Relaxed structures: GeSiO4

In strained GeSiO4, one Si atom in 4 was replaced by Al, Ga or In. All runs used one cell of 24 atoms, in which the atoms and the lattice normal to the strained plane relaxed.

GeSiO4 (I-4), under +2.25% of biaxial strain in the (001) plane, relaxed in PBE (VASP):
{"group": "I-4", "cell": {"a": 5.161, "c": 7.396}, "sites": [["Ge", "2a", 0, 0, 0], ["O", "8g", 0.1159, 0.7392, 0.1291], ["Si", "2c", 0, 0.5, 0.25]]}

Al substituting for Si in GeSiO4 (I-4), under +2.25% of biaxial strain in the (001) plane, 1 in 4, spin-polarized, relaxed in PBE (VASP):
{"group": "I-4", "cell": {"a": 7.299, "c": 15.24}, "sites": [["Al", "2b", 0, 0, 0.5], ["Ge", "8g", 0.2407, 0.7516, 0.1283], ["O", "8g", 0.0514, 0.6822, 0.1919], ["O", "8g", 0.0638, 0.1836, 0.4326], ["O", "8g", 0.0655, 0.1735, 0.9398], ["O", "8g", 0.0729, 0.6724, 0.6912], ["Si", "2a", 0, 0, 0], ["Si", "2c", 0, 0.5, 0.25], ["Si", "2d", 0, 0.5, 0.75]]}

Ga substituting for Si in GeSiO4 (I-4), under +2.25% of biaxial strain in the (001) plane, 1 in 4, spin-polarized, relaxed in PBE (VASP):
{"group": "I-4", "cell": {"a": 7.299, "c": 15.237}, "sites": [["Ga", "2b", 0, 0, 0.5], ["Ge", "8g", 0.2384, 0.7508, 0.1291], ["O", "8g", 0.0476, 0.6848, 0.1928], ["O", "8g", 0.053, 0.1963, 0.4284], ["O", "8g", 0.0676, 0.1732, 0.9401], ["O", "8g", 0.0737, 0.672, 0.6909], ["Si", "2a", 0, 0, 0], ["Si", "2c", 0, 0.5, 0.25], ["Si", "2d", 0, 0.5, 0.75]]}

In substituting for Si in GeSiO4 (I-4), under +2.25% of biaxial strain in the (001) plane, 1 in 4, spin-polarized, relaxed in PBE (VASP) (doubtful):
{"group": "I-4", "cell": {"a": 7.299, "c": 15.481}, "sites": [["Ge", "8g", 0.2274, 0.7557, 0.1316], ["In", "2b", 0, 0, 0.5], ["O", "8g", 0.0376, 0.6907, 0.1959], ["O", "8g", 0.0563, 0.224, 0.4263], ["O", "8g", 0.063, 0.1716, 0.9389], ["O", "8g", 0.0821, 0.6683, 0.6916], ["Si", "2a", 0, 0, 0], ["Si", "2c", 0, 0.5, 0.25], ["Si", "2d", 0, 0.5, 0.75]]}
